W2TiVS8 (Cmm2)

This crystal was modelled from W2TiVO8 (Cmm2; itself made from VO2 by substitution) by replacing O by S.

We optimised the atoms and lattice with plane-wave r2SCAN in VASP, keeping the symmetry. We then ran LDA (Quantum ESPRESSO) on the result. For comparison we relaxed it with PBEsol (VASP) and the machine-learned potential PET-OMAD-S.

Computing times, on virtual CPUs of a shared Intel Xeon server
Method | k-points | One run
r2SCAN (VASP) | 6×6×5 | not given
PBEsol (VASP) | 6×6×5 | not given
LDA (Quantum ESPRESSO) | 6×6×5 | 7.4 min on 4 CPUs
LAK (VASP) | 6×6×5 | not given
PET-OMAD-S | n/a | under 1 s on 1 CPU
One run is the wall time to compute the 12-atom cell from scratch, at fixed geometry with those k-points, plus any analysis of its bands, orbitals and charges, which differs between methods.

A machine-learned potential finds that this structure, once disturbed, distorts and gains at least 26 meV per atom. The formation energy's elemental references include the S8 molecule. The density of states is a broadened average over interpolated bands, and can be 20% or more from the value at the Fermi level itself.

Property | Method and value
Formation energy (eV/atom) | r2SCAN gives −0.809, PBEsol gives −0.748
Volume per atom (Å³) | r2SCAN gives 18.61, PBEsol gives 18.02, PET-OMAD-S gives 17.86
Bulk modulus (GPa) | PET-OMAD-S gives 117
Density of states within 0.4 eV of E_F (states/eV per atom) | r2SCAN gives 0.52, PBEsol gives 0.59, LDA gives 0.59

It has no band gap in r2SCAN, and the states at the Fermi level are mainly W d, V d and S p.

At 0 K, PET-OMAD-S finds no imaginary vibration at the zone centre.

data_W2TiVS8
_symmetry_space_group_name_H-M 'Cmm2'
_symmetry_Int_Tables_number 35
_cell_length_a 8.173
_cell_length_b 8.211
_cell_length_c 6.655
_cell_angle_alpha 90
_cell_angle_beta 90
_cell_angle_gamma 90
loop_
_atom_site_label
_atom_site_fract_x
_atom_site_fract_y
_atom_site_fract_z
S1 0.2999 0 0.9977
S2 0 0.1923 0.2569
S3 0.2891 0 0.4934
S4 0 0.2093 0.7513
Ti1 0 0.5 0.7255
V1 0 0 0.5396
W1 0 0 0.9781
W2 0 0.5 0.2582